Relaxed structures: Sn2PbCdTe4

In Sn2PbCdTe4, every Te atom was replaced by S or Se. Each began in the structure of Sn2PbCdTe4, and the atoms and the lattice relaxed within its symmetry.

Sn2PbCdTe4 (Cmmm), relaxed in r2SCAN (VASP):
{"group": "Cmmm", "cell": {"a": 8.953, "b": 12.669, "c": 4.482}, "sites": [["Cd", "2d", 0, 0, 0.5], ["Pb", "2c", 0, 0.5, 0.5], ["Sn", "4e", 0.25, 0.25, 0], ["Te", "4g", 0.2358, 0, 0], ["Te", "4j", 0, 0.2433, 0.5]]}

Sn2PbCdTe4 (Cmmm), relaxed in N12 (VASP):
{"group": "Cmmm", "cell": {"a": 8.873, "b": 12.566, "c": 4.447}, "sites": [["Cd", "2d", 0, 0, 0.5], ["Pb", "2c", 0, 0.5, 0.5], ["Sn", "4e", 0.25, 0.25, 0], ["Te", "4g", 0.2348, 0, 0], ["Te", "4j", 0, 0.243, 0.5]]}

Sn2PbCdTe4 (Cmmm), relaxed in vdW-DF-cx (SIESTA):
{"group": "Cmmm", "cell": {"a": 8.889, "b": 12.602, "c": 4.464}, "sites": [["Cd", "2d", 0, 0, 0.5], ["Pb", "2c", 0, 0.5, 0.5], ["Sn", "4e", 0.25, 0.25, 0], ["Te", "4g", 0.2332, 0, 0], ["Te", "4j", 0, 0.2421, 0.5]]}

Sn2PbCdS4 (Cmmm), relaxed in PBEsol (GPAW):
{"group": "Cmmm", "cell": {"a": 8.047, "b": 11.385, "c": 4.019}, "sites": [["Cd", "2d", 0, 0, 0.5], ["Pb", "2c", 0, 0.5, 0.5], ["S", "4g", 0.2318, 0, 0], ["S", "4j", 0, 0.2422, 0.5], ["Sn", "4e", 0.25, 0.25, 0]]}

Sn2PbCdS4 (Cmmm), relaxed in vdW-DF-cx (SIESTA):
{"group": "Cmmm", "cell": {"a": 8.119, "b": 11.499, "c": 4.062}, "sites": [["Cd", "2d", 0, 0, 0.5], ["Pb", "2c", 0, 0.5, 0.5], ["S", "4g", 0.2302, 0, 0], ["S", "4j", 0, 0.2412, 0.5], ["Sn", "4e", 0.25, 0.25, 0]]}

Sn2PbCdSe4 (Cmmm), relaxed in PBEsol (GPAW):
{"group": "Cmmm", "cell": {"a": 8.341, "b": 11.805, "c": 4.17}, "sites": [["Cd", "2d", 0, 0, 0.5], ["Pb", "2c", 0, 0.5, 0.5], ["Se", "4g", 0.2328, 0, 0], ["Se", "4j", 0, 0.2424, 0.5], ["Sn", "4e", 0.25, 0.25, 0]]}

Sn2PbCdSe4 (Cmmm), relaxed in N12 (VASP):
{"group": "Cmmm", "cell": {"a": 8.397, "b": 11.891, "c": 4.197}, "sites": [["Cd", "2d", 0, 0, 0.5], ["Pb", "2c", 0, 0.5, 0.5], ["Se", "4g", 0.233, 0, 0], ["Se", "4j", 0, 0.2428, 0.5], ["Sn", "4e", 0.25, 0.25, 0]]}

Sn2PbCdSe4 (Cmmm), relaxed in vdW-DF-cx (SIESTA):
{"group": "Cmmm", "cell": {"a": 8.422, "b": 11.948, "c": 4.227}, "sites": [["Cd", "2d", 0, 0, 0.5], ["Pb", "2c", 0, 0.5, 0.5], ["Se", "4g", 0.2312, 0, 0], ["Se", "4j", 0, 0.2418, 0.5], ["Sn", "4e", 0.25, 0.25, 0]]}
